Relaxed structures: La3Ir4P4

In La3Ir4P4, one Ir atom in 12 (4-fold site) was replaced by Pt or Au. All runs used one cell of 33 atoms, in which the atoms and the lattice relaxed.

La3Ir4P4 (started in Immm), relaxed in HSE06:
{"group": "C2/m", "cell": {"a": 5.78, "b": 24.268, "c": 4.071, "beta": 134.76}, "sites": [["Ir", "4g", 0, 0.2472, 0], ["Ir", "4h", 0, 0.0971, 0.5], ["La", "2a", 0, 0, 0], ["La", "4h", 0, 0.3548, 0.5], ["P", "4g", 0, 0.4502, 0], ["P", "4h", 0, 0.194, 0.5]]}

Pt substituting for Ir (4-fold site) in La3Ir4P4 (Immm), 1 in 12, relaxed in r2SCAN:
33
Lattice="4.1151 4.1183 0 8.2238 -4.112 0 -2.0576 -2.0592 -12.2084" pbc="T T T"
P 4.111 -4.114 -10.992
P 8.221 -4.113 -10.981
P 4.116 0.004 -10.981
Ir 4.103 -2.062 -9.85
Ir 8.234 -2.048 -9.85
Ir -0.001 -2.058 -9.833
La 6.175 -4.109 -8.671
La 2.056 0.001 -8.661
La 6.162 0 -8.671
P 4.05 -2.055 -7.505
P 8.287 -2.055 -7.505
P 4.114 2.06 -7.467
Ir 2.061 -2.06 -6.172
Pt 6.168 -2.055 -6.23
Ir 10.276 -2.05 -6.172
Ir 8.216 -4.114 -6.023
Ir 4.121 0.004 -6.023
Ir 8.226 0.004 -6.004
P 6.157 -4.202 -4.702
P 2.056 0.001 -4.734
P 6.18 0.092 -4.702
La 8.203 -2.074 -3.549
La 4.134 -2.036 -3.549
La 4.114 2.06 -3.537
Ir 2.056 0.001 -2.375
Ir 6.178 0 -2.359
Ir 10.274 0.008 -2.359
P 6.168 -2.055 -1.211
P 10.271 -2.056 -1.226
P 6.181 2.065 -1.226
La 4.112 0.007 -0.002
La 8.226 0.004 -0.001
La 4.116 4.114 -0.002

Pt substituting for Ir (4-fold site) in La3Ir4P4 (Immm), 1 in 12, relaxed in PBEsol:
33
Lattice="4.0631 4.0846 0 8.1221 -4.0805 0 -2.0315 -2.0423 -12.1211" pbc="T T T"
P 4.06 -4.082 -10.931
P 8.117 -4.082 -10.924
P 4.066 0.003 -10.924
Ir -0.001 -2.042 -9.773
Ir 4.052 -2.045 -9.79
Ir 8.131 -2.034 -9.79
La 6.098 -4.077 -8.618
La 2.031 0.001 -8.611
La 6.086 -0.003 -8.618
P 4.003 -2.038 -7.456
P 8.181 -2.041 -7.456
P 4.062 2.043 -7.423
Pt 6.092 -2.04 -6.157
Ir 2.031 -2.041 -6.12
Ir 2.03 2.042 -6.12
Ir 8.113 -4.077 -5.992
Ir 4.071 -0.002 -5.992
Ir 8.123 0.003 -5.98
P 6.084 -4.162 -4.663
P 2.031 0.001 -4.694
P 6.1 0.083 -4.663
La 8.105 -2.056 -3.512
La 4.079 -2.023 -3.512
La 4.062 2.043 -3.502
Ir 2.031 0.001 -2.348
Ir 6.101 -0.001 -2.331
Ir 10.146 0.006 -2.331
P 6.092 -2.04 -1.186
P 10.146 -2.042 -1.197
P 6.101 2.047 -1.197
La 4.06 0.006 -0.002
La 8.123 0.003 0
La 4.064 4.08 -0.002

Pt substituting for Ir (4-fold site) in La3Ir4P4 (Immm), 1 in 12, relaxed in HSE06:
33
Lattice="4.0726 4.1031 0 8.144 -4.1019 0 -2.0363 -2.0516 -12.1751" pbc="T T T"
P 4.072 -4.102 -10.974
P 8.139 -4.103 -10.962
P 4.077 0.002 -10.962
Ir 0 -2.051 -9.812
Ir 4.065 -2.059 -9.831
Ir 8.151 -2.042 -9.831
La 6.116 -4.104 -8.646
La 2.036 0 -8.63
La 6.101 0.003 -8.646
P 8.217 -2.061 -7.499
P 3.999 -2.04 -7.499
P 4.072 2.052 -7.454
Ir 2.038 -2.054 -6.15
Pt 6.108 -2.051 -6.19
Ir 10.178 -2.047 -6.15
Ir 8.128 -4.089 -6.016
Ir 4.088 -0.013 -6.016
Ir 8.144 0.001 -6
P 6.1 -4.205 -4.675
P 2.036 0 -4.716
P 6.116 0.103 -4.675
La 8.126 -2.073 -3.538
La 4.09 -2.028 -3.538
La 4.072 2.052 -3.539
Ir 2.036 0 -2.365
Ir 6.116 -0.002 -2.344
Ir 10.172 0.004 -2.344
P 6.108 -2.051 -1.198
P 10.172 -2.055 -1.211
P 6.117 2.056 -1.211
La 4.071 0.006 -0.002
La 8.144 0.001 -0.003
La 4.074 4.097 -0.002

Au substituting for Ir (4-fold site) in La3Ir4P4 (Immm), 1 in 12, relaxed in r2SCAN:
33
Lattice="4.1339 4.1334 0 8.2804 -4.1458 0 -2.067 -2.0667 -12.1775" pbc="T T T"
P 4.142 -4.142 -10.961
P 0.004 -0.006 -10.951
P 4.134 0.002 -10.951
Ir 4.122 -2.078 -9.856
Ir 8.297 -2.072 -9.856
Ir 0.002 -2.069 -9.803
La 6.235 -4.129 -8.661
La 6.184 -0.021 -8.661
La 2.069 -0.002 -8.629
P 4.027 -2.1 -7.516
P 8.392 -2.05 -7.516
P 4.136 2.065 -7.433
Ir 2.098 -2.09 -6.151
Au 6.209 -2.075 -6.229
Ir 10.32 -2.06 -6.151
Ir 0.028 -0.07 -5.984
Ir 8.276 -0.008 -5.982
Ir 4.11 0.066 -5.984
P 6.199 -4.269 -4.679
P 2.069 -0.002 -4.713
P 6.22 0.119 -4.679
La 8.252 -2.104 -3.545
La 4.167 -2.045 -3.545
La 4.136 2.065 -3.516
Ir 2.069 -0.002 -2.354
Ir 6.219 -0.012 -2.34
Ir 10.333 -0.005 -2.34
P 6.209 -2.075 -1.209
P 10.324 -2.082 -1.225
P 6.229 2.066 -1.225
La 4.135 0.002 -0.005
La 8.276 -0.008 -0.005
La 4.137 4.127 -0.005

Au substituting for Ir (4-fold site) in La3Ir4P4 (Immm), 1 in 12, relaxed in PBEsol:
33
Lattice="4.0858 4.1003 0 8.1665 -4.095 0 -2.0429 -2.0501 -12.1015" pbc="T T T"
P 4.082 -4.097 -10.912
P -0.002 -0.006 -10.904
P 4.086 0.007 -10.904
Ir 4.066 -2.052 -9.8
Ir -0.001 -2.049 -9.758
Ir 8.185 -2.041 -9.8
La 6.144 -4.08 -8.614
La 2.042 0.001 -8.59
La 6.107 -0.013 -8.614
P 3.975 -2.066 -7.471
P 8.275 -2.028 -7.471
P 4.085 2.051 -7.403
Ir 2.056 -2.059 -6.104
Au 6.125 -2.047 -6.149
Ir 10.195 -2.034 -6.104
Ir 0.013 -0.035 -5.971
Ir 4.071 0.036 -5.971
Ir 8.168 0.004 -5.964
P 2.042 0.001 -4.682
P 6.111 -4.216 -4.64
P 6.14 0.123 -4.64
La 8.144 -2.072 -3.508
La 4.106 -2.022 -3.508
La 4.085 2.051 -3.491
Ir 2.042 0.001 -2.337
Ir 6.139 -0.002 -2.312
Ir 10.198 0.009 -2.312
P 6.125 -2.047 -1.183
P 10.193 -2.049 -1.197
P 6.144 2.056 -1.197
La 4.081 0.008 -0.005
La 8.168 0.004 -0.003
La 4.089 4.094 -0.005

Au substituting for Ir (4-fold site) in La3Ir4P4 (Immm), 1 in 12, relaxed in HSE06:
33
Lattice="4.1054 4.1235 0 8.1979 -4.1106 0 -2.0527 -2.0617 -12.1476" pbc="T T T"
P 4.097 -4.115 -10.949
P 0.002 -0.003 -10.935
P 4.1 0.007 -10.935
Ir -0.002 -2.06 -9.788
Ir 4.08 -2.063 -9.833
Ir 8.219 -2.043 -9.833
La 6.175 -4.102 -8.643
La 2.051 0.002 -8.601
La 6.124 -0.004 -8.643
P 3.976 -2.09 -7.507
P 8.323 -2.016 -7.507
P 4.103 2.064 -7.421
Au 6.149 -2.053 -6.191
Ir 2.066 -2.071 -6.131
Ir 10.233 -2.035 -6.131
Ir 0.014 -0.042 -5.981
Ir 4.087 0.046 -5.981
Ir 8.202 0.009 -5.98
P 6.129 -4.244 -4.655
P 2.051 0.002 -4.698
P 6.17 0.137 -4.655
La 8.177 -2.08 -3.53
La 4.122 -2.026 -3.53
La 4.103 2.064 -3.52
Ir 2.051 0.002 -2.351
Ir 6.163 0.004 -2.328
Ir 10.241 0.014 -2.328
P 6.149 -2.053 -1.197
P 10.234 -2.054 -1.209
P 6.17 2.071 -1.209
La 4.097 0.01 -0.006
La 8.202 0.009 -0.005
La 4.109 4.118 -0.006
